Relaxed structures: Sc4IrCuAl2

One point defect at a time was put into strained Sc4IrCuAl2: Al vacancy; Sc vacancy (next to 4 Al, 3 Cu and 1 Ir). The perfect cell has 32 atoms. Its lattice was held, and the atoms relaxed.

Sc4IrCuAl2 (R-3m), under +0.5% of biaxial strain in the (0001) plane ({111} on the underlying cubic axes), relaxed in PBE (VASP):
{"group": "R-3m", "cell": {"a": 4.713, "c": 22.924}, "sites": [["Al", "6c", 0, 0, 0.2511], ["Cu", "3a", 0, 0, 0], ["Ir", "3b", 0, 0, 0.5], ["Sc", "6c", 0, 0, 0.1254], ["Sc", "6c", 0, 0, 0.3761]]}

A neutral Al vacancy in Sc4IrCuAl2 (R-3m), under +0.5% of biaxial strain in the (0001) plane ({111} on the underlying cubic axes), 32-atom cell, relaxed in PBE (VASP):
{"group": "R3m", "cell": {"a": 9.426, "c": 22.924}, "sites": [["Al", "3a", 0, 0, 0.7486], ["Al", "9b", 0.0052, 0.5026, 0.7493], ["Al", "9b", 0.1678, 0.3355, 0.5838], ["Cu", "3a", 0, 0, 0.0012], ["Cu", "9b", 0.1733, 0.3466, 0.335], ["Ir", "3a", 0, 0, 0.499], ["Ir", "9b", 0.0063, 0.5032, 0.4983], ["Sc", "3a", 0, 0, 0.1361], ["Sc", "3a", 0, 0, 0.3769], ["Sc", "3a", 0, 0, 0.6215], ["Sc", "3a", 0, 0, 0.875], ["Sc", "9b", 0.0015, 0.5008, 0.1251], ["Sc", "9b", 0.0084, 0.5042, 0.8755], ["Sc", "9b", 0.1687, 0.3375, 0.7083], ["Sc", "9b", 0.175, 0.35, 0.9549]]}

A neutral Sc vacancy (next to 4 Al, 3 Cu and 1 Ir) in Sc4IrCuAl2 (R-3m), under +0.5% of biaxial strain in the (0001) plane ({111} on the underlying cubic axes), 32-atom cell, relaxed in PBE (VASP):
{"group": "R3m", "cell": {"a": 9.426, "c": 22.924}, "sites": [["Al", "3a", 0, 0, 0.2163], ["Al", "3a", 0, 0, 0.752], ["Al", "9b", 0.108, 0.216, 0.0975], ["Al", "9b", 0.171, 0.342, 0.5828], ["Cu", "3a", 0, 0, 0.5018], ["Cu", "9b", 0.1831, 0.3662, 0.8316], ["Ir", "3a", 0, 0, 0.0024], ["Ir", "9b", 0.1714, 0.3428, 0.3322], ["Sc", "3a", 0, 0, 0.3697], ["Sc", "3a", 0, 0, 0.6236], ["Sc", "3a", 0, 0, 0.8747], ["Sc", "9b", 0.0132, 0.5066, 0.3726], ["Sc", "9b", 0.0191, 0.5096, 0.1184], ["Sc", "9b", 0.1719, 0.3438, 0.2126], ["Sc", "9b", 0.1728, 0.3456, 0.9644]]}
